Relaxed structures: MgTiN2

Hydrostatic pressure was applied to MgTiN2. The atoms and the lattice relaxed at each pressure.

MgTiN2 (R-3m), relaxed in LDA (GPAW):
{"group": "R-3m", "cell": {"a": 2.976, "c": 14.758}, "sites": [["Mg", "3a", 0, 0, 0], ["N", "6c", 0, 0, 0.2433], ["Ti", "3b", 0, 0, 0.5]]}

MgTiN2 (R-3m), relaxed in revTPSS (VASP):
{"group": "R-3m", "cell": {"a": 3.02, "c": 14.991}, "sites": [["Mg", "3a", 0, 0, 0], ["N", "6c", 0, 0, 0.2436], ["Ti", "3b", 0, 0, 0.5]]}

MgTiN2 (R-3m), relaxed in MS-PBEl (VASP):
{"group": "R-3m", "cell": {"a": 3.027, "c": 15.021}, "sites": [["Mg", "3a", 0, 0, 0], ["N", "6c", 0, 0, 0.2432], ["Ti", "3b", 0, 0, 0.5]]}

MgTiN2 (R-3m), at 1.5 GPa, relaxed in HSE06 (VASP):
{"group": "R-3m", "cell": {"a": 2.992, "c": 14.862}, "sites": [["Mg", "3a", 0, 0, 0], ["N", "6c", 0, 0, 0.2428], ["Ti", "3b", 0, 0, 0.5]]}

MgTiN2 (R-3m), at 1.5 GPa, relaxed in PBEsol (Quantum ESPRESSO):
{"group": "R-3m", "cell": {"a": 2.993, "c": 14.864}, "sites": [["Mg", "3a", 0, 0, 0], ["N", "6c", 0, 0, 0.243], ["Ti", "3b", 0, 0, 0.5]]}

MgTiN2 (R-3m), at 1.5 GPa, relaxed in r2SCAN (VASP):
{"group": "R-3m", "cell": {"a": 3.005, "c": 14.891}, "sites": [["Mg", "3a", 0, 0, 0], ["N", "6c", 0, 0, 0.2435], ["Ti", "3b", 0, 0, 0.5]]}

MgTiN2 (R-3m), at 1.5 GPa, relaxed in LDA (GPAW):
{"group": "R-3m", "cell": {"a": 2.97, "c": 14.721}, "sites": [["Mg", "3a", 0, 0, 0], ["N", "6c", 0, 0, 0.2434], ["Ti", "3b", 0, 0, 0.5]]}

MgTiN2 (R-3m), at 1.5 GPa, relaxed in revTPSS (VASP):
{"group": "R-3m", "cell": {"a": 3.013, "c": 14.952}, "sites": [["Mg", "3a", 0, 0, 0], ["N", "6c", 0, 0, 0.2438], ["Ti", "3b", 0, 0, 0.5]]}

MgTiN2 (R-3m), at 1.5 GPa, relaxed in MS-PBEl (VASP):
{"group": "R-3m", "cell": {"a": 3.02, "c": 14.981}, "sites": [["Mg", "3a", 0, 0, 0], ["N", "6c", 0, 0, 0.2433], ["Ti", "3b", 0, 0, 0.5]]}

MgTiN2 (R-3m), at 1.5 GPa, relaxed in B3PW91 (VASP):
{"group": "R-3m", "cell": {"a": 2.998, "c": 14.899}, "sites": [["Mg", "3a", 0, 0, 0], ["N", "6c", 0, 0, 0.2429], ["Ti", "3b", 0, 0, 0.5]]}

MgTiN2 (R-3m), at 3 GPa, relaxed in HSE06 (VASP):
{"group": "R-3m", "cell": {"a": 2.986, "c": 14.826}, "sites": [["Mg", "3a", 0, 0, 0], ["N", "6c", 0, 0, 0.2429], ["Ti", "3b", 0, 0, 0.5]]}

MgTiN2 (R-3m), at 3 GPa, relaxed in PBEsol (Quantum ESPRESSO):
{"group": "R-3m", "cell": {"a": 2.986, "c": 14.826}, "sites": [["Mg", "3a", 0, 0, 0], ["N", "6c", 0, 0, 0.2431], ["Ti", "3b", 0, 0, 0.5]]}

MgTiN2 (R-3m), at 3 GPa, relaxed in r2SCAN (VASP):
{"group": "R-3m", "cell": {"a": 2.999, "c": 14.854}, "sites": [["Mg", "3a", 0, 0, 0], ["N", "6c", 0, 0, 0.2436], ["Ti", "3b", 0, 0, 0.5]]}

MgTiN2 (R-3m), at 3 GPa, relaxed in LDA (GPAW):
{"group": "R-3m", "cell": {"a": 2.964, "c": 14.685}, "sites": [["Mg", "3a", 0, 0, 0], ["N", "6c", 0, 0, 0.2435], ["Ti", "3b", 0, 0, 0.5]]}

MgTiN2 (R-3m), at 3 GPa, relaxed in revTPSS (VASP):
{"group": "R-3m", "cell": {"a": 3.007, "c": 14.913}, "sites": [["Mg", "3a", 0, 0, 0], ["N", "6c", 0, 0, 0.2439], ["Ti", "3b", 0, 0, 0.5]]}

MgTiN2 (R-3m), at 3 GPa, relaxed in MS-PBEl (VASP):
{"group": "R-3m", "cell": {"a": 3.013, "c": 14.941}, "sites": [["Mg", "3a", 0, 0, 0], ["N", "6c", 0, 0, 0.2434], ["Ti", "3b", 0, 0, 0.5]]}

MgTiN2 (R-3m), at 3 GPa, relaxed in B3PW91 (VASP):
{"group": "R-3m", "cell": {"a": 2.992, "c": 14.861}, "sites": [["Mg", "3a", 0, 0, 0], ["N", "6c", 0, 0, 0.243], ["Ti", "3b", 0, 0, 0.5]]}

MgTiN2 (R-3m), at 4.5 GPa, relaxed in HSE06 (VASP):
{"group": "R-3m", "cell": {"a": 2.98, "c": 14.79}, "sites": [["Mg", "3a", 0, 0, 0], ["N", "6c", 0, 0, 0.2431], ["Ti", "3b", 0, 0, 0.5]]}

MgTiN2 (R-3m), at 4.5 GPa, relaxed in PBEsol (Quantum ESPRESSO):
{"group": "R-3m", "cell": {"a": 2.98, "c": 14.789}, "sites": [["Mg", "3a", 0, 0, 0], ["N", "6c", 0, 0, 0.2432], ["Ti", "3b", 0, 0, 0.5]]}

MgTiN2 (R-3m), at 4.5 GPa, relaxed in r2SCAN (VASP):
{"group": "R-3m", "cell": {"a": 2.993, "c": 14.818}, "sites": [["Mg", "3a", 0, 0, 0], ["N", "6c", 0, 0, 0.2437], ["Ti", "3b", 0, 0, 0.5]]}

MgTiN2 (R-3m), at 4.5 GPa, relaxed in LDA (GPAW):
{"group": "R-3m", "cell": {"a": 2.959, "c": 14.651}, "sites": [["Mg", "3a", 0, 0, 0], ["N", "6c", 0, 0, 0.2437], ["Ti", "3b", 0, 0, 0.5]]}

MgTiN2 (R-3m), at 4.5 GPa, relaxed in revTPSS (VASP):
{"group": "R-3m", "cell": {"a": 3.001, "c": 14.875}, "sites": [["Mg", "3a", 0, 0, 0], ["N", "6c", 0, 0, 0.244], ["Ti", "3b", 0, 0, 0.5]]}

MgTiN2 (R-3m), at 4.5 GPa, relaxed in MS-PBEl (VASP):
{"group": "R-3m", "cell": {"a": 3.007, "c": 14.903}, "sites": [["Mg", "3a", 0, 0, 0], ["N", "6c", 0, 0, 0.2436], ["Ti", "3b", 0, 0, 0.5]]}

MgTiN2 (R-3m), at 4.5 GPa, relaxed in B3PW91 (VASP):
{"group": "R-3m", "cell": {"a": 2.986, "c": 14.825}, "sites": [["Mg", "3a", 0, 0, 0], ["N", "6c", 0, 0, 0.2431], ["Ti", "3b", 0, 0, 0.5]]}
